Relaxed structures: TiSn2S2Te2Se2

Biaxial strain was applied to TiSn2S2Te2Se2 in the (100) plane. Positive strain is tensile. Indices refer to the conventional cell of the ordered crystal (C2/m). The atoms and the rest of the lattice relaxed, so that the only stress is the imposed one.

TiSn2S2Te2Se2 (C2/m), -1% biaxial strain in the (100) plane, relaxed in r2SCAN+D3(BJ) (VASP):
{"group": "C2/m", "cell": {"a": 14.347, "b": 3.664, "c": 9.389, "beta": 106.18}, "sites": [["S", "4i", 0.2024, 0, 0.6292], ["Se", "4i", 0.1316, 0, 0.0367], ["Sn", "4i", 0.1699, 0, 0.3363], ["Te", "4i", 0.0067, 0.5, 0.2992], ["Ti", "2b", 0, 0.5, 0]]}

TiSn2S2Te2Se2 (C2/m), -1% biaxial strain in the (100) plane, relaxed in rev-vdW-DF2 (VASP):
{"group": "C2/m", "cell": {"a": 14.254, "b": 3.669, "c": 9.065, "beta": 101.92}, "sites": [["S", "4i", 0.2003, 0, 0.641], ["Se", "4i", 0.1298, 0, 0.0251], ["Sn", "4i", 0.1706, 0, 0.3375], ["Te", "4i", 0.0031, 0.5, 0.3061], ["Ti", "2b", 0, 0.5, 0]]}

TiSn2S2Te2Se2 (C2/m), -2% biaxial strain in the (100) plane, relaxed in r2SCAN+D3(BJ) (VASP):
{"group": "C2/m", "cell": {"a": 14.451, "b": 3.627, "c": 9.292, "beta": 105.47}, "sites": [["S", "4i", 0.2023, 0, 0.6317], ["Se", "4i", 0.1308, 0, 0.0334], ["Sn", "4i", 0.1708, 0, 0.3357], ["Te", "4i", 0.0081, 0.5, 0.3021], ["Ti", "2b", 0, 0.5, 0]]}

TiSn2S2Te2Se2 (C2/m), -2% biaxial strain in the (100) plane, relaxed in rev-vdW-DF2 (VASP):
{"group": "C2/m", "cell": {"a": 14.343, "b": 3.632, "c": 8.974, "beta": 101.22}, "sites": [["S", "4i", 0.2002, 0, 0.6437], ["Se", "4i", 0.1293, 0, 0.0228], ["Sn", "4i", 0.1711, 0, 0.3376], ["Te", "4i", 0.0036, 0.5, 0.3085], ["Ti", "2b", 0, 0.5, 0]]}

TiSn2S2Te2Se2 (C2/m), -3% biaxial strain in the (100) plane, relaxed in r2SCAN+D3(BJ) (VASP):
{"group": "C2/m", "cell": {"a": 14.552, "b": 3.59, "c": 9.194, "beta": 104.78}, "sites": [["S", "4i", 0.2021, 0, 0.6341], ["Se", "4i", 0.1301, 0, 0.0302], ["Sn", "4i", 0.1716, 0, 0.3352], ["Te", "4i", 0.0093, 0.5, 0.3048], ["Ti", "2b", 0, 0.5, 0]]}

TiSn2S2Te2Se2 (C2/m), -3% biaxial strain in the (100) plane, relaxed in rev-vdW-DF2 (VASP):
{"group": "C2/m", "cell": {"a": 14.423, "b": 3.595, "c": 8.882, "beta": 100.5}, "sites": [["S", "4i", 0.2001, 0, 0.6465], ["Se", "4i", 0.129, 0, 0.0209], ["Sn", "4i", 0.1715, 0, 0.3381], ["Te", "4i", 0.0036, 0.5, 0.3108], ["Ti", "2b", 0, 0.5, 0]]}

TiSn2S2Te2Se2 (C2/m), -3% biaxial strain in the (100) plane, other dimensions held, relaxed in r2SCAN+D3(BJ) (VASP):
{"group": "C2/m", "cell": {"a": 14.21, "b": 3.59, "c": 9.202, "beta": 106.58}, "sites": [["S", "4i", 0.1999, 0, 0.631], ["Se", "4i", 0.1338, 0, 0.0326], ["Sn", "4i", 0.1703, 0, 0.3346], ["Te", "4i", 0.0053, 0.5, 0.3017], ["Ti", "2b", 0, 0.5, 0]]}

TiSn2S2Te2Se2 (C2/m), -3% biaxial strain in the (100) plane, other dimensions held, relaxed in rev-vdW-DF2 (VASP):
{"group": "C2/m", "cell": {"a": 14.133, "b": 3.595, "c": 8.882, "beta": 102.23}, "sites": [["S", "4i", 0.1992, 0, 0.6447], ["Se", "4i", 0.1318, 0, 0.0218], ["Sn", "4i", 0.1698, 0, 0.3372], ["Te", "4i", 0.0003, 0.5, 0.3086], ["Ti", "2b", 0, 0.5, 0]]}
